Computed properties of Nb2MoO6 (P3)

This crystal was derived from Nb2MoO6 (P-31m) by rearranging the Nb and Mo atoms into a pattern of space group P3.

Method
VASP relaxed the cell in r2SCAN, with PBE PAW potentials (O, Nb_sv, Mo_sv), a 520 eV cutoff, Gaussian smearing of 0.1 eV. A copy was also relaxed with the machine-learned potential PET-OMAD-S.

Computing times, on virtual CPUs of a shared Intel Xeon server
Method | k-points | One run
r2SCAN (VASP) | 7×7×4 | not given
r2SCAN (GPAW) | 7×7×4 | 39 min on 8 CPUs
r2SCAN-L (VASP) | 7×7×4 | not given
PET-OMAD-S | n/a | under 1 s on 1 CPU
One run is the wall time to compute the 18-atom cell from scratch, at fixed geometry with those k-points, plus any analysis of its bands, orbitals and charges, which differs between methods.

A machine-learned potential finds that this structure, once disturbed, distorts and gains at least 9 meV per atom. The density of states is a broadened average over interpolated bands, and can be 20% or more from the value at the Fermi level itself.

Structure
The crystal is trigonal (P3). Its primitive cell in POSCAR format:
Nb2MoO6
1.0
5.0285 0 0
-2.5142 4.3548 0
0 0 9.3238
O Nb Mo
12 4 2
Direct
0.3253 0.9995 0.1195
0.3227 0.0062 0.63
0.6779 0.9991 0.3725
0.6732 0.0008 0.8762
0.0005 0.3258 0.1195
0.9938 0.3165 0.63
0.0009 0.6788 0.3725
0.9992 0.6725 0.8762
0.6742 0.6747 0.1195
0.6835 0.6773 0.63
0.3212 0.3221 0.3725
0.3275 0.3268 0.8762
0.3333 0.6667 0.9976
0.3333 0.6667 0.5034
0.6667 0.3333 0.9978
0 0 0.2587
0.6667 0.3333 0.5046
0 0 0.7435

Stability
At 0 K, PET-OMAD-S finds it unstable, with imaginary vibration at the zone centre (down to 110i cm⁻¹). In r2SCAN another ordering, of space group P-31m, lies 53 meV/atom lower.

Properties
Formation energy (eV/atom): r2SCAN gives −2.499
Volume per atom (Å³): r2SCAN gives 11.34, PET-OMAD-S gives 11.21
Density of states within 0.4 eV of E_F (states/eV per atom): r2SCAN gives 0.53

It has no band gap in r2SCAN, and the states at the Fermi level are mainly Nb d and Mo d. PBEsol+DMFT in the program w2dynamics has no result, as it moved more charge than its fixed density allows.